Relaxed structures: MoOBr2

Biaxial strain was applied to MoOBr2 in the (100) plane. Positive strain is tensile. Indices refer to the conventional cell of the ordered crystal (C2/m). The atoms and the rest of the lattice relaxed, so that the only stress is the imposed one.

MoOBr2 (C2/m), unstable to distortion according to a learned potential, relaxed in r2SCAN+rVV10 (VASP):
{"group": "C2/m", "cell": {"a": 13.845, "b": 3.766, "c": 6.821, "beta": 105.36}, "sites": [["Br", "4i", 0.1294, 0, 0.5687], ["Br", "4i", 0.1572, 0, 0.0865], ["Mo", "4i", 0.0005, 0, 0.7935], ["O", "4i", 0.0006, 0.5, 0.7887]]}

MoOBr2 (C2/m), unstable to distortion according to a learned potential, relaxed in rev-vdW-DF2 (VASP):
{"group": "C2/m", "cell": {"a": 13.82, "b": 3.781, "c": 6.839, "beta": 105.41}, "sites": [["Br", "4i", 0.13, 0, 0.5688], ["Br", "4i", 0.1579, 0, 0.0869], ["Mo", "4i", 0.0005, 0, 0.7928], ["O", "4i", 0.0007, 0.5, 0.7884]]}

MoOBr2 (C2/m), unstable to distortion according to a learned potential, relaxed in LDA (SIESTA):
{"group": "C2/m", "cell": {"a": 13.254, "b": 3.747, "c": 6.743, "beta": 105.8}, "sites": [["Br", "4i", 0.1336, 0, 0.5704], ["Br", "4i", 0.1621, 0, 0.0893], ["Mo", "4i", 0.0006, 0, 0.7915], ["O", "4i", 0.0008, 0.5, 0.7879]]}

MoOBr2 (C2/m), +1.2% biaxial strain in the (100) plane, relaxed in r2SCAN+rVV10 (VASP):
{"group": "C2/m", "cell": {"a": 13.728, "b": 3.811, "c": 6.903, "beta": 105.64}, "sites": [["Br", "4i", 0.1294, 0, 0.5683], ["Br", "4i", 0.1578, 0, 0.0867], ["Mo", "4i", 0.0005, 0, 0.7937], ["O", "4i", 0.0007, 0.5, 0.7895]]}

MoOBr2 (C2/m), +1.2% biaxial strain in the (100) plane, relaxed in rev-vdW-DF2 (VASP):
{"group": "C2/m", "cell": {"a": 13.704, "b": 3.826, "c": 6.92, "beta": 105.73}, "sites": [["Br", "4i", 0.1299, 0, 0.5687], ["Br", "4i", 0.1585, 0, 0.0874], ["Mo", "4i", 0.0006, 0, 0.7929], ["O", "4i", 0.0007, 0.5, 0.7891]]}

MoOBr2 (C2/m), +1.2% biaxial strain in the (100) plane, relaxed in LDA (SIESTA):
{"group": "C2/m", "cell": {"a": 13.125, "b": 3.792, "c": 6.825, "beta": 106.09}, "sites": [["Br", "4i", 0.1336, 0, 0.5699], ["Br", "4i", 0.1629, 0, 0.0895], ["Mo", "4i", 0.0007, 0, 0.7918], ["O", "4i", 0.0009, 0.5, 0.7887]]}

MoOBr2 (C2/m), +2.4% biaxial strain in the (100) plane, relaxed in r2SCAN+rVV10 (VASP):
{"group": "C2/m", "cell": {"a": 13.606, "b": 3.857, "c": 6.985, "beta": 105.91}, "sites": [["Br", "4i", 0.1294, 0, 0.568], ["Br", "4i", 0.1584, 0, 0.0868], ["Mo", "4i", 0.0006, 0, 0.7937], ["O", "4i", 0.0007, 0.5, 0.7901]]}

MoOBr2 (C2/m), +2.4% biaxial strain in the (100) plane, relaxed in rev-vdW-DF2 (VASP):
{"group": "C2/m", "cell": {"a": 13.583, "b": 3.872, "c": 7.002, "beta": 106.07}, "sites": [["Br", "4i", 0.13, 0, 0.5685], ["Br", "4i", 0.1591, 0, 0.0879], ["Mo", "4i", 0.0006, 0, 0.7929], ["O", "4i", 0.0008, 0.5, 0.7896]]}

MoOBr2 (C2/m), +2.4% biaxial strain in the (100) plane, relaxed in LDA (SIESTA):
{"group": "C2/m", "cell": {"a": 12.991, "b": 3.837, "c": 6.906, "beta": 106.41}, "sites": [["Br", "4i", 0.1338, 0, 0.5696], ["Br", "4i", 0.1637, 0, 0.09], ["Mo", "4i", 0.0008, 0, 0.7919], ["O", "4i", 0.001, 0.5, 0.7893]]}

MoOBr2 (C2/m), +3.6% biaxial strain in the (100) plane, relaxed in r2SCAN+rVV10 (VASP):
{"group": "C2/m", "cell": {"a": 13.485, "b": 3.902, "c": 7.067, "beta": 106.24}, "sites": [["Br", "4i", 0.1296, 0, 0.5679], ["Br", "4i", 0.1589, 0, 0.0872], ["Mo", "4i", 0.0006, 0, 0.7935], ["O", "4i", 0.0008, 0.5, 0.7904]]}

MoOBr2 (C2/m), +3.6% biaxial strain in the (100) plane, relaxed in rev-vdW-DF2 (VASP):
{"group": "C2/m", "cell": {"a": 13.441, "b": 3.917, "c": 7.084, "beta": 106.3}, "sites": [["Br", "4i", 0.1302, 0, 0.568], ["Br", "4i", 0.1598, 0, 0.0876], ["Mo", "4i", 0.0007, 0, 0.7927], ["O", "4i", 0.0008, 0.5, 0.7899]]}

MoOBr2 (C2/m), +3.6% biaxial strain in the (100) plane, relaxed in LDA (SIESTA):
{"group": "C2/m", "cell": {"a": 12.858, "b": 3.882, "c": 6.988, "beta": 106.72}, "sites": [["Br", "4i", 0.1341, 0, 0.5694], ["Br", "4i", 0.1646, 0, 0.0903], ["Mo", "4i", 0.0009, 0, 0.7918], ["O", "4i", 0.0011, 0.5, 0.7895]]}

MoOBr2 (C2/m), +3.6% biaxial strain in the (100) plane, other dimensions held, relaxed in r2SCAN+rVV10 (VASP):
{"group": "C2/m", "cell": {"a": 13.88, "b": 3.902, "c": 7.067, "beta": 105.87}, "sites": [["Br", "4i", 0.1259, 0, 0.567], ["Br", "4i", 0.1547, 0, 0.0846], ["Mo", "4i", 0.0004, 0, 0.7936], ["O", "4i", 0.0005, 0.5, 0.7905]]}

MoOBr2 (C2/m), +3.6% biaxial strain in the (100) plane, other dimensions held, relaxed in rev-vdW-DF2 (VASP):
{"group": "C2/m", "cell": {"a": 13.859, "b": 3.917, "c": 7.085, "beta": 105.97}, "sites": [["Br", "4i", 0.1264, 0, 0.5672], ["Br", "4i", 0.1554, 0, 0.0853], ["Mo", "4i", 0.0004, 0, 0.7929], ["O", "4i", 0.0006, 0.5, 0.79]]}

MoOBr2 (C2/m), +3.6% biaxial strain in the (100) plane, other dimensions held, relaxed in LDA (SIESTA):
{"group": "C2/m", "cell": {"a": 13.286, "b": 3.882, "c": 6.988, "beta": 106.37}, "sites": [["Br", "4i", 0.1299, 0, 0.5688], ["Br", "4i", 0.1597, 0, 0.0874], ["Mo", "4i", 0.0005, 0, 0.7919], ["O", "4i", 0.0006, 0.5, 0.7896]]}
